Relaxed structures: BaNiCu2

Films of BaNiCu2 with (11-20) faces were cut to different thicknesses. Each has the bulk's composition, and bare surfaces. The in-plane lattice was held at the bulk's, and all atoms relaxed.

The (11-20) surface of BaNiCu2 (R3m), 4.2 Å film, relaxed in r2SCAN:
8
Lattice="7.2415 -0.0394 0 -2.3496 5.4142 0 0 0 15.0836" pbc="T T F"
Ba 2.6 2.778 6.279
Cu 6.071 2.53 6.475
Cu 0.222 4.702 6.511
Ni 4.542 0.692 6.673
Ni -0.253 3.419 8.411
Cu 5.017 1.975 8.572
Cu 1.275 5.256 8.609
Ba 0.155 0.091 8.804

The (11-20) surface of BaNiCu2 (R3m), 4.2 Å film, relaxed in PBEsol:
8
Lattice="7.1485 -0.0003 0 -2.2906 5.3377 0 0 0 15.0836" pbc="T T F"
Ba 2.569 2.748 6.34
Cu 6.006 2.546 6.472
Cu 0.236 4.657 6.511
Ni 4.508 0.697 6.669
Ni -0.211 3.366 8.414
Cu 4.956 1.988 8.573
Cu 1.287 5.214 8.611
Ba 0.141 0.079 8.743

The (11-20) surface of BaNiCu2 (R3m), 6.3 Å film, relaxed in r2SCAN:
12
Lattice="7.2415 -0.0394 0 -2.3496 5.4142 0 0 0 17.1672" pbc="T T F"
Ba 2.597 2.676 6.047
Ni 4.539 0.751 6.595
Cu 6.093 2.587 6.556
Cu 0.317 4.605 6.553
Ba 0.015 0.076 8.584
Cu 4.909 2.04 8.584
Ni -0.207 3.414 8.584
Cu 1.257 5.377 8.584
Ni 4.539 0.751 10.573
Cu 6.093 2.587 10.611
Cu 0.317 4.605 10.614
Ba 2.597 2.676 11.12

The (11-20) surface of BaNiCu2 (R3m), 6.3 Å film, relaxed in PBEsol:
12
Lattice="7.1485 -0.0003 0 -2.2906 5.3377 0 0 0 17.1672" pbc="T T F"
Ba 2.561 2.674 6.146
Ni 4.499 0.752 6.593
Cu 6.026 2.597 6.558
Cu 0.305 4.58 6.558
Ba 0.024 0.064 8.584
Cu 4.861 2.038 8.584
Ni -0.153 3.345 8.584
Cu 1.3 5.289 8.584
Ni 4.499 0.752 10.574
Cu 6.026 2.597 10.61
Cu 0.305 4.58 10.609
Ba 2.561 2.674 11.021

The (11-20) surface of BaNiCu2 (R3m), 8.3 Å film, relaxed in r2SCAN:
16
Lattice="7.2415 -0.0394 0 -2.3496 5.4142 0 0 0 19.2508" pbc="T T F"
Ba 2.603 2.63 5.958
Ni 4.537 0.761 6.622
Cu -1.141 2.631 6.562
Cu 0.373 4.587 6.566
Ba 0.002 0.048 8.411
Cu 4.955 2.004 8.604
Ni -0.207 3.442 8.58
Cu 1.267 5.378 8.627
Cu 6.063 2.651 10.624
Cu 0.159 4.731 10.647
Ni 4.588 0.716 10.671
Ba 2.448 2.735 10.84
Ni -0.258 3.488 12.629
Cu 5.169 1.86 12.685
Cu 1.305 5.319 12.688
Ba -2.193 5.357 13.293

The (11-20) surface of BaNiCu2 (R3m), 8.3 Å film, relaxed in PBEsol:
16
Lattice="7.1485 -0.0003 0 -2.2906 5.3377 0 0 0 19.2508" pbc="T T F"
Ba 2.567 2.641 6.071
Ni 4.499 0.759 6.626
Cu 6.032 2.598 6.567
Cu 0.35 4.567 6.571
Ba 0.011 0.04 8.439
Cu 4.901 2.008 8.607
Ni -0.161 3.375 8.581
Cu 1.294 5.306 8.627
Cu 6.013 2.637 10.624
Cu 0.181 4.677 10.643
Ni 4.559 0.707 10.67
Ba 2.44 2.709 10.812
Ni -0.22 3.428 12.625
Cu 5.069 1.898 12.679
Cu 1.312 5.267 12.684
Ba -2.153 5.31 13.18

The (11-20) surface of BaNiCu2 (R3m), 10.4 Å film, relaxed in r2SCAN:
20
Lattice="7.2415 -0.0394 0 -2.3496 5.4142 0 0 0 21.3345" pbc="T T F"
Ba 2.623 2.578 5.862
Ni 4.559 0.757 6.623
Cu -1.124 2.638 6.552
Cu 0.421 4.553 6.573
Ba -0.004 0.023 8.312
Cu 3.595 -0.006 8.632
Cu 4.984 2.008 8.604
Ni -0.208 3.442 8.6
Ni 4.57 0.755 10.667
Cu 6.066 2.648 10.667
Ba 2.413 2.737 10.667
Cu 0.171 4.71 10.667
Cu 3.595 -0.006 12.702
Cu 4.984 2.008 12.731
Ni -0.208 3.442 12.735
Ba -0.004 0.023 13.022
Ni 4.559 0.757 14.711
Cu -1.124 2.638 14.782
Cu 0.421 4.553 14.761
Ba 2.623 2.578 15.472

The (11-20) surface of BaNiCu2 (R3m), 10.4 Å film, relaxed in PBEsol:
20
Lattice="7.1485 -0.0003 0 -2.2906 5.3377 0 0 0 21.3345" pbc="T T F"
Ba 2.58 2.607 6.009
Ni 4.521 0.751 6.632
Cu -1.104 2.604 6.562
Cu 0.38 4.548 6.579
Ba 0.005 0.022 8.371
Cu 4.924 2.013 8.611
Ni -0.161 3.376 8.601
Cu 1.275 5.33 8.635
Ni 4.542 0.742 10.667
Cu 6.012 2.642 10.667
Ba 2.411 2.7 10.667
Cu 0.201 4.65 10.667
Cu 4.924 2.013 12.723
Ni -0.161 3.376 12.733
Cu 1.275 5.33 12.699
Ba 0.005 0.022 12.963
Ni 4.521 0.751 14.703
Cu -1.104 2.604 14.772
Cu 0.38 4.548 14.755
Ba 2.58 2.607 15.325
